Crystal record: Sr2SiGeO6 (P21)

This crystal was modelled from BaSiO3 (P212121) by replacing 50% of the Si by Ge in an ordered pattern, then replacing Ba by Sr.

Method
Our DFT code relaxed the cell in PBEsol, with our DFT code's soft PAW datasets, plane waves to 420 eV, Gaussian smearing of 0.02 eV. That geometry also served for G0W0@r2SCAN (VASP). A copy was also relaxed with the machine-learned potential MACE-MPA-0.

Computing times, on virtual CPUs of a shared AMD EPYC server
Method | k-points | One run
PBEsol (our DFT code) | 5×4×2 | 79 s on 1 CPU
r2SCAN (our DFT code) | 5×4×2 | 49 s on 1 CPU
MS0 (VASP) | 5×4×2 | not given
PBE0 (our DFT code) | 3×2×1 | 51 s on 1 CPU
HSE06 (VASP) | 3×2×1 | not given
G0W0@r2SCAN (VASP) | 4×3×1 | not given
evGW@r2SCAN (VASP) | 4×3×1 | not given
MACE-MPA-0 | n/a | under 1 s on 1 CPU
One run is the wall time to compute the 20-atom cell from scratch, at fixed geometry with those k-points, plus any analysis of its bands, orbitals and charges, which differs between methods.

The G0W0@r2SCAN gap is rough, as its basis and k-mesh aren't fully converged.

Properties
Band gap (eV): PBEsol gives 3.89, G0W0@r2SCAN gives 6.64
Formation energy (eV/atom): PBEsol gives −2.692, MACE-MPA-0 gives −2.789
Volume per atom (Å³): PBEsol gives 14.43, MACE-MPA-0 gives 15.42
Mean static permittivity: PBEsol gives 11.0

In PBEsol the gap is indirect; the valence edge is mainly O p. evGW@r2SCAN tends to overestimate gaps. The self-consistent evGW@r2SCAN in the program VASP gives a band gap of 7.33 eV.

Stability
At 0 K, PBEsol finds no imaginary vibration at the zone centre.

Structure
data_Sr2SiGeO6
_symmetry_space_group_name_H-M 'P21'
_symmetry_Int_Tables_number 4
_cell_length_a 4.368
_cell_length_b 12.173
_cell_length_c 5.428
_cell_angle_alpha 90
_cell_angle_beta 90.34
_cell_angle_gamma 90
loop_
_atom_site_label
_atom_site_fract_x
_atom_site_fract_y
_atom_site_fract_z
O1 0.9589 0.442 0.2852
O2 0.4753 0.5481 0.2192
O3 0.9819 0.0844 0.1308
O4 0.5177 0.4109 0.6043
O5 0.0021 0.6858 0.3833
O6 0.4947 0.3219 0.1285
Ge1 0.0689 0.5781 0.1851
Si1 0.5799 0.4208 0.3129
Sr1 0.0343 0.3663 0.8163
Sr2 0.4706 0.1417 0.3305